Relaxed structures: In4Ga4Se7Te

One point defect at a time was put into In4Ga4Se7Te: Se vacancy (site 7 of 7); In vacancy (site 2 of 4). The perfect cell has 32 atoms. Its lattice was held, and the atoms relaxed.

In4Ga4Se7Te (P1), relaxed in r2SCAN+D3(BJ):
32
Lattice="-0.0002 7.831 0 1.302 -3.9155 -6.6561 -17.0754 -1.9575 0.0434" pbc="T T T"
Se -4.611 -1.946 -6.596
Se -4.611 1.969 -6.596
In -14.651 -1.97 -6.449
In -14.651 1.946 -6.449
In -8.436 -3.903 -6.28
In -8.436 0.012 -6.28
Ga -5.878 -3.904 -5.74
Ga -5.878 0.012 -5.74
Se -1.647 -0.011 -4.973
Se -1.647 3.904 -4.973
Se -10.138 0.011 -4.228
Se -10.138 3.927 -4.228
Te -13.544 -1.969 -3.905
Te -13.545 1.947 -3.905
Ga -0.806 -1.969 -3.649
Ga -0.806 1.947 -3.649
Se -5.213 0.012 -3.386
Se -5.213 3.927 -3.386
In -15.328 -0.01 -3.089
In -15.329 3.905 -3.089
Ga -9.307 -1.946 -2.943
Ga -9.307 1.969 -2.943
In -6.735 -1.946 -2.476
In -6.735 1.969 -2.476
Se -2.306 1.946 -1.638
Se -2.306 5.861 -1.638
Se -10.829 1.97 -1.024
Se -10.829 5.885 -1.024
Se -14.45 -0.012 -0.638
Se -14.45 3.903 -0.638
Ga -1.441 -0.012 -0.325
Ga -1.441 3.904 -0.325

A neutral Se vacancy (site 7 of 7) in In4Ga4Se7Te (P1), 32-atom cell, relaxed in r2SCAN+D3(BJ):
31
Lattice="-0.0002 7.831 0 1.302 -3.9155 -6.6561 -17.0754 -1.9575 0.0434" pbc="T T T"
Se -4.615 -1.95 -6.605
Se -4.698 1.965 -6.612
In -8.559 -3.516 -6.457
In -8.557 -0.381 -6.456
In -14.641 -1.965 -6.384
In -14.611 1.951 -6.366
Ga -5.997 -3.9 -5.794
Ga -5.995 -0.002 -5.796
Se -1.633 -0.007 -4.914
Se -1.63 3.906 -4.915
Se -10.171 0 -4.259
Se -10.173 3.931 -4.259
Te -13.536 -1.966 -3.84
Te -13.518 1.952 -3.807
Ga -0.797 -1.965 -3.587
Ga -0.79 1.949 -3.588
Se -5.212 -0.028 -3.448
Ga -9.051 1.967 -3.386
Se -5.21 3.96 -3.446
In -15.315 -0.005 -3.017
In -15.319 3.909 -3.018
Ga -9.327 -1.951 -2.92
In -6.752 -1.951 -2.499
In -6.594 1.966 -2.465
Se -2.288 1.942 -1.577
Se -2.292 5.871 -1.572
Se -10.768 5.882 -0.975
Se -14.422 -0.001 -0.568
Se -14.426 3.902 -0.569
Ga -1.411 -0.009 -0.255
Ga -1.43 3.907 -0.267

A neutral Se vacancy (site 7 of 7) in In4Ga4Se7Te (P1), 32-atom cell, relaxed in rVV10:
31
Lattice="-0.0011 8.0328 0.0001 1.3352 -4.0167 -6.8258 -16.8963 -2.0059 0.1634" pbc="T T T"
Se -4.444 -2.002 -6.695
Se -4.542 2.014 -6.713
In -8.511 -3.614 -6.585
In -8.508 -0.388 -6.586
In -14.392 -2.012 -6.447
In -14.338 2.006 -6.416
Ga -5.887 -4.001 -5.894
Ga -5.882 -0.005 -5.9
Se -1.645 -0.004 -5.044
Se -1.636 4.008 -5.043
Se -10.101 0.002 -4.298
Se -10.107 4.027 -4.298
Te -13.306 -2.013 -3.839
Te -13.279 2.006 -3.78
Ga -0.803 -2.011 -3.675
Ga -0.796 2.002 -3.675
Se -5.087 -0.032 -3.485
Se -5.079 4.063 -3.48
Ga -8.959 2.017 -3.377
In -15.092 -0.003 -2.968
In -15.098 4.015 -2.97
Ga -9.253 -2.003 -2.928
In -6.632 -2.004 -2.485
In -6.443 2.016 -2.439
Se -2.327 1.99 -1.617
Se -2.337 6.027 -1.611
Se -10.76 6.032 -0.954
Se -14.163 0.01 -0.47
Se -14.169 4 -0.472
Ga -1.41 -0.008 -0.265
Ga -1.447 4.011 -0.285

A neutral In vacancy (site 2 of 4) in In4Ga4Se7Te (P1), 32-atom cell, relaxed in r2SCAN+D3(BJ):
31
Lattice="-0.0002 7.831 0 1.302 -3.9155 -6.6561 -17.0754 -1.9575 0.0434" pbc="T T T"
Se -4.53 1.984 -6.62
In -14.713 -1.957 -6.419
In -14.7 1.955 -6.438
In -8.133 -4.035 -6.29
In -8.177 0.037 -6.343
Ga -5.595 -0.035 -5.652
Ga -5.557 -3.806 -5.637
Se -1.714 -0.005 -4.951
Se -1.701 3.92 -4.956
Se -10.054 -0.15 -4.329
Se -10.036 3.924 -4.3
Te -13.571 -1.96 -3.88
Te -13.584 1.956 -3.886
Ga -0.866 -1.958 -3.637
Ga -0.872 1.958 -3.637
Se -5.651 0.359 -3.342
Se -5.17 3.837 -3.329
In -15.378 -0.011 -3.073
Ga -10.024 1.877 -3.129
In -15.375 3.926 -3.068
Ga -9.108 -2.014 -2.852
In -6.471 -1.939 -2.55
Se -2.357 1.953 -1.62
Se -2.356 5.876 -1.628
Se -10.747 5.86 -1.037
Se -10.764 1.892 -0.911
Se -14.506 0.004 -0.62
Se -14.499 3.909 -0.616
Ga -1.502 -0.002 -0.306
Ga -1.514 3.914 -0.306
Se -6.037 2.007 -0.184

A neutral In vacancy (site 2 of 4) in In4Ga4Se7Te (P1), 32-atom cell, relaxed in rVV10:
31
Lattice="-0.0011 8.0328 0.0001 1.3352 -4.0167 -6.8258 -16.8963 -2.0059 0.1634" pbc="T T T"
Se -4.368 2.031 -6.744
In -14.438 -2.014 -6.46
In -14.439 1.999 -6.503
In -8.064 -4.079 -6.414
In -8.08 0.064 -6.432
Ga -5.413 -3.906 -5.74
Ga -5.429 -0.059 -5.743
Se -1.704 -0.017 -5.068
Se -1.695 4.005 -5.064
Se -9.992 -3.921 -4.378
Se -10.003 -0.122 -4.391
Te -13.305 -2.015 -3.857
Te -13.359 2.003 -3.87
Ga -0.866 -2.02 -3.713
Ga -0.87 1.994 -3.709
Se -5.317 0.285 -3.373
Se -5.172 3.844 -3.371
Ga -10.19 1.992 -3.187
In -15.14 -0.035 -3.001
In -15.142 4.043 -3.001
Ga -9.024 -2.014 -2.884
In -6.325 -1.989 -2.568
Se -2.387 6.008 -1.656
Se -2.393 1.993 -1.645
Se -10.689 6.035 -1.01
Se -10.78 1.999 -0.841
Se -14.234 -0.005 -0.502
Se -14.23 4.005 -0.503
Ga -1.517 -0.018 -0.308
Ga -1.513 4.003 -0.306
Se -5.879 2.04 -0.143
